Relaxed structures: TaNb2Mo3

Films of TaNb2Mo3 were cut with (001) or (100) faces. Each has the bulk's composition, and bare surfaces. Indices refer to the conventional cell of the ordered crystal (Pmma). The in-plane lattice was held at the bulk's, and all atoms relaxed.

The (001) surface of TaNb2Mo3 (Pmma), 9.6 Å film, relaxed in r2SCAN:
12
Lattice="4.6242 0 0 0 4.4819 0 0 0 20.9819" pbc="T T F"
Ta 3.468 2.241 6.533
Mo 1.156 0 6.71
Mo 3.468 0 8.02
Nb 1.156 2.241 8.067
Nb 3.468 2.241 9.626
Mo 1.156 0 9.694
Mo 3.468 0 11.288
Nb 1.156 2.241 11.356
Nb 3.468 2.241 12.915
Mo 1.156 0 12.962
Mo 3.468 0 14.272
Ta 1.156 2.241 14.449

The (001) surface of TaNb2Mo3 (Pmma), 9.6 Å film, relaxed in PBEsol:
12
Lattice="4.5669 0 0 0 4.471 0 0 0 20.9819" pbc="T T F"
Ta 3.425 2.235 6.553
Mo 1.142 0 6.733
Mo 3.425 0 8.045
Nb 1.142 2.235 8.085
Nb 3.425 2.235 9.63
Mo 1.142 0 9.696
Mo 3.425 0 11.286
Nb 1.142 2.235 11.352
Mo 1.142 0 12.937
Nb 3.425 2.235 12.897
Mo 3.425 0 14.249
Ta 1.142 2.235 14.429

The (100) surface of TaNb2Mo3 (Pmma), 9.1 Å film, relaxed in r2SCAN:
24
Lattice="4.4819 0 0 0 9.6522 0 0 0 19.8504" pbc="T T F"
Nb 2.241 2.424 6.433
Nb 2.241 8.839 6.445
Ta 2.241 5.636 6.463
Mo 0 0.803 6.615
Mo 0 4.029 6.616
Mo 0 7.242 6.591
Nb 2.241 0.811 8.754
Mo 0 2.41 8.767
Ta 2.241 4.017 8.756
Mo 0 5.635 8.766
Nb 2.241 7.241 8.755
Mo 0 8.85 8.762
Mo 0 0.802 11.088
Nb 2.241 2.411 11.096
Mo 0 4.017 11.084
Ta 2.241 5.636 11.094
Mo 0 7.242 11.083
Nb 2.241 8.841 11.096
Mo 0 5.624 13.234
Mo 0 8.85 13.235
Mo 0 2.41 13.259
Nb 2.241 0.813 13.406
Ta 2.241 4.016 13.388
Nb 2.241 7.228 13.418

The (100) surface of TaNb2Mo3 (Pmma), 9.1 Å film, relaxed in PBEsol:
24
Lattice="4.471 0 0 0 9.5831 0 0 0 19.8504" pbc="T T F"
Nb 2.235 2.401 6.477
Ta 2.235 5.596 6.498
Nb 2.235 8.779 6.489
Mo 0 7.189 6.632
Mo 0 0.798 6.651
Mo 0 3.999 6.653
Nb 2.235 0.803 8.768
Mo 0 2.391 8.779
Ta 2.235 3.987 8.769
Mo 0 5.595 8.778
Nb 2.235 7.191 8.768
Mo 0 8.786 8.775
Mo 0 0.797 11.076
Nb 2.235 2.392 11.082
Mo 0 3.988 11.072
Ta 2.235 5.596 11.081
Mo 0 7.192 11.071
Nb 2.235 8.78 11.082
Mo 0 2.394 13.219
Mo 0 5.584 13.197
Mo 0 8.786 13.199
Nb 2.235 0.804 13.361
Ta 2.235 3.987 13.352
Nb 2.235 7.182 13.374
